Relaxed structures: Rb2SiF6

In Rb2SiF6, every Rb atom was replaced by K or Cs. Each began in the structure of Rb2SiF6, and the atoms and the lattice relaxed within its symmetry.

Rb2SiF6 (Fm-3m), relaxed in RPBE (ABINIT):
{"group": "Fm-3m", "cell": {"a": 8.959}, "sites": [["F", "24e", 0, 0, 0.193], ["Rb", "8c", 0.25, 0.25, 0.25], ["Si", "4a", 0, 0, 0]]}

K2SiF6 (Fm-3m), relaxed in PBE (our DFT code):
{"group": "Fm-3m", "cell": {"a": 8.283}, "sites": [["F", "24e", 0, 0, 0.2073], ["K", "8c", 0.25, 0.25, 0.25], ["Si", "4a", 0, 0, 0]]}

K2SiF6 (Fm-3m), relaxed in RPBE (ABINIT):
{"group": "Fm-3m", "cell": {"a": 8.573}, "sites": [["F", "24e", 0, 0, 0.2014], ["K", "8c", 0.25, 0.25, 0.25], ["Si", "4a", 0, 0, 0]]}

Cs2SiF6 (Fm-3m), relaxed in PBE (our DFT code):
{"group": "Fm-3m", "cell": {"a": 9.092}, "sites": [["Cs", "8c", 0.25, 0.25, 0.25], ["F", "24e", 0, 0, 0.1893], ["Si", "4a", 0, 0, 0]]}

Cs2SiF6 (Fm-3m), relaxed in RPBE (ABINIT):
{"group": "Fm-3m", "cell": {"a": 9.423}, "sites": [["Cs", "8c", 0.25, 0.25, 0.25], ["F", "24e", 0, 0, 0.1837], ["Si", "4a", 0, 0, 0]]}

Cs2SiF6 (Fm-3m), held on the lattice of Rb2SiF6, relaxed in PBE (our DFT code):
{"group": "Fm-3m", "cell": {"a": 8.638}, "sites": [["Cs", "8c", 0.25, 0.25, 0.25], ["F", "24e", 0, 0, 0.1985], ["Si", "4a", 0, 0, 0]]}

Cs2SiF6 (Fm-3m), held on the lattice of Rb2SiF6, relaxed in RPBE (ABINIT):
{"group": "Fm-3m", "cell": {"a": 8.959}, "sites": [["Cs", "8c", 0.25, 0.25, 0.25], ["F", "24e", 0, 0, 0.1925], ["Si", "4a", 0, 0, 0]]}

Cs2SiF6 (Fm-3m), held on the lattice of Rb2SiF6, relaxed in r2SCAN (our DFT code):
{"group": "Fm-3m", "cell": {"a": 8.403}, "sites": [["Cs", "8c", 0.25, 0.25, 0.25], ["F", "24e", 0, 0, 0.2014], ["Si", "4a", 0, 0, 0]]}
